Relaxed structures: Ca2NiPtGa

Hydrostatic pressure was applied to Ca2NiPtGa. The atoms and the lattice relaxed at each pressure.

Ca2NiPtGa (Imm2), relaxed in PBEsol (our DFT code):
{"group": "Imm2", "cell": {"a": 4.115, "b": 8.828, "c": 5.412}, "sites": [["Ca", "4d", 0, 0.1969, 0.0004], ["Ga", "2a", 0, 0, 0.5142], ["Ni", "2b", 0, 0.5, 0.2494], ["Pt", "2b", 0, 0.5, 0.7356]]}

Ca2NiPtGa (Imm2), relaxed in r2SCAN+rVV10 (our DFT code):
{"group": "Imm2", "cell": {"a": 4.117, "b": 8.864, "c": 5.44}, "sites": [["Ca", "4d", 0, 0.3034, 0.0007], ["Ga", "2b", 0, 0.5, 0.5148], ["Ni", "2a", 0, 0, 0.247], ["Pt", "2a", 0, 0, 0.7367]]}

Ca2NiPtGa (Imm2), relaxed in MS-PBEl (VASP):
{"group": "Imm2", "cell": {"a": 4.154, "b": 9.098, "c": 5.452}, "sites": [["Ca", "4d", 0, 0.3052, 0.9996], ["Ga", "2b", 0, 0.5, 0.5111], ["Ni", "2a", 0, 0, 0.248], ["Pt", "2a", 0, 0, 0.7416]]}

Ca2NiPtGa (Imm2), relaxed in HSE06 (our DFT code):
{"group": "Imm2", "cell": {"a": 4.139, "b": 8.935, "c": 5.539}, "sites": [["Ca", "4d", 0, 0.3061, 0.9999], ["Ga", "2b", 0, 0.5, 0.512], ["Ni", "2a", 0, 0, 0.2425], ["Pt", "2a", 0, 0, 0.7458]]}

Ca2NiPtGa (Imm2), at 1.5 GPa, relaxed in r2SCAN (our DFT code):
{"group": "Imm2", "cell": {"a": 4.112, "b": 8.834, "c": 5.434}, "sites": [["Ca", "4d", 0, 0.3032, 0.0007], ["Ga", "2b", 0, 0.5, 0.5151], ["Ni", "2a", 0, 0, 0.2471], ["Pt", "2a", 0, 0, 0.7364]]}

Ca2NiPtGa (Imm2), at 1.5 GPa, relaxed in PBEsol (our DFT code):
{"group": "Imm2", "cell": {"a": 4.099, "b": 8.738, "c": 5.386}, "sites": [["Ca", "4d", 0, 0.3022, 0.0005], ["Ga", "2b", 0, 0.5, 0.5146], ["Ni", "2a", 0, 0, 0.2499], ["Pt", "2a", 0, 0, 0.7346]]}

Ca2NiPtGa (Imm2), at 1.5 GPa, relaxed in r2SCAN+rVV10 (our DFT code):
{"group": "Imm2", "cell": {"a": 4.101, "b": 8.779, "c": 5.412}, "sites": [["Ca", "4d", 0, 0.3025, 0.0008], ["Ga", "2b", 0, 0.5, 0.5152], ["Ni", "2a", 0, 0, 0.2477], ["Pt", "2a", 0, 0, 0.7355]]}

Ca2NiPtGa (Imm2), at 1.5 GPa, relaxed in HSE06 (our DFT code):
{"group": "Imm2", "cell": {"a": 4.124, "b": 8.835, "c": 5.504}, "sites": [["Ca", "4d", 0, 0.305, 0.9999], ["Ga", "2b", 0, 0.5, 0.5124], ["Ni", "2a", 0, 0, 0.2438], ["Pt", "2a", 0, 0, 0.7439]]}

Ca2NiPtGa (Imm2), at 3 GPa, relaxed in r2SCAN (our DFT code):
{"group": "Imm2", "cell": {"a": 4.097, "b": 8.753, "c": 5.407}, "sites": [["Ca", "4d", 0, 0.3024, 0.0008], ["Ga", "2b", 0, 0.5, 0.5155], ["Ni", "2a", 0, 0, 0.2477], ["Pt", "2a", 0, 0, 0.7353]]}

Ca2NiPtGa (Imm2), at 3 GPa, relaxed in PBEsol (our DFT code):
{"group": "Imm2", "cell": {"a": 4.084, "b": 8.657, "c": 5.362}, "sites": [["Ca", "4d", 0, 0.3015, 0.0005], ["Ga", "2b", 0, 0.5, 0.5149], ["Ni", "2a", 0, 0, 0.2503], ["Pt", "2a", 0, 0, 0.7337]]}

Ca2NiPtGa (Imm2), at 3 GPa, relaxed in r2SCAN+rVV10 (our DFT code):
{"group": "Imm2", "cell": {"a": 4.086, "b": 8.701, "c": 5.387}, "sites": [["Ca", "4d", 0, 0.3018, 0.0008], ["Ga", "2b", 0, 0.5, 0.5156], ["Ni", "2a", 0, 0, 0.2482], ["Pt", "2a", 0, 0, 0.7345]]}

Ca2NiPtGa (Imm2), at 3 GPa, relaxed in HSE06 (our DFT code):
{"group": "Imm2", "cell": {"a": 4.109, "b": 8.748, "c": 5.473}, "sites": [["Ca", "4d", 0, 0.304, 0], ["Ga", "2b", 0, 0.5, 0.5129], ["Ni", "2a", 0, 0, 0.2449], ["Pt", "2a", 0, 0, 0.7423]]}

Ca2NiPtGa (Imm2), at 4.5 GPa, relaxed in r2SCAN (our DFT code):
{"group": "Imm2", "cell": {"a": 4.082, "b": 8.679, "c": 5.383}, "sites": [["Ca", "4d", 0, 0.3017, 0.0008], ["Ga", "2b", 0, 0.5, 0.5158], ["Ni", "2a", 0, 0, 0.2482], ["Pt", "2a", 0, 0, 0.7343]]}

Ca2NiPtGa (Imm2), at 4.5 GPa, relaxed in PBEsol (our DFT code):
{"group": "Imm2", "cell": {"a": 4.07, "b": 8.583, "c": 5.339}, "sites": [["Ca", "4d", 0, 0.3009, 0.0006], ["Ga", "2b", 0, 0.5, 0.5153], ["Ni", "2a", 0, 0, 0.2505], ["Pt", "2a", 0, 0, 0.7329]]}

Ca2NiPtGa (Imm2), at 4.5 GPa, relaxed in r2SCAN+rVV10 (our DFT code):
{"group": "Imm2", "cell": {"a": 4.072, "b": 8.63, "c": 5.364}, "sites": [["Ca", "4d", 0, 0.3012, 0.0009], ["Ga", "2b", 0, 0.5, 0.5159], ["Ni", "2a", 0, 0, 0.2486], ["Pt", "2a", 0, 0, 0.7336]]}

Ca2NiPtGa (Imm2), at 4.5 GPa, relaxed in HSE06 (our DFT code):
{"group": "Imm2", "cell": {"a": 4.095, "b": 8.668, "c": 5.445}, "sites": [["Ca", "4d", 0, 0.3032, 0.0001], ["Ga", "2b", 0, 0.5, 0.5133], ["Ni", "2a", 0, 0, 0.2457], ["Pt", "2a", 0, 0, 0.7409]]}

Ca2NiPtGa (Imm2), at 6 GPa, relaxed in r2SCAN (our DFT code):
{"group": "Imm2", "cell": {"a": 4.069, "b": 8.611, "c": 5.361}, "sites": [["Ca", "4d", 0, 0.3011, 0.0009], ["Ga", "2b", 0, 0.5, 0.5161], ["Ni", "2a", 0, 0, 0.2486], ["Pt", "2a", 0, 0, 0.7335]]}

Ca2NiPtGa (Imm2), at 6 GPa, relaxed in PBEsol (our DFT code):
{"group": "Imm2", "cell": {"a": 4.057, "b": 8.514, "c": 5.318}, "sites": [["Ca", "4d", 0, 0.3004, 0.0007], ["Ga", "2b", 0, 0.5, 0.5156], ["Ni", "2a", 0, 0, 0.2507], ["Pt", "2a", 0, 0, 0.7323]]}

Ca2NiPtGa (Imm2), at 6 GPa, relaxed in r2SCAN+rVV10 (our DFT code):
{"group": "Imm2", "cell": {"a": 4.059, "b": 8.564, "c": 5.342}, "sites": [["Ca", "4d", 0, 0.3006, 0.001], ["Ga", "2b", 0, 0.5, 0.5162], ["Ni", "2a", 0, 0, 0.2489], ["Pt", "2a", 0, 0, 0.7329]]}

Ca2NiPtGa (Imm2), at 6 GPa, relaxed in MS-PBEl (VASP):
{"group": "Imm2", "cell": {"a": 4.081, "b": 8.756, "c": 5.356}, "sites": [["Ca", "4d", 0, 0.3016, 0.0002], ["Ga", "2b", 0, 0.5, 0.5129], ["Ni", "2a", 0, 0, 0.2503], ["Pt", "2a", 0, 0, 0.7365]]}

Ca2NiPtGa (Imm2), at 6 GPa, relaxed in HSE06 (our DFT code):
{"group": "Imm2", "cell": {"a": 4.082, "b": 8.594, "c": 5.419}, "sites": [["Ca", "4d", 0, 0.3026, 0.0002], ["Ga", "2b", 0, 0.5, 0.5136], ["Ni", "2a", 0, 0, 0.2463], ["Pt", "2a", 0, 0, 0.7397]]}
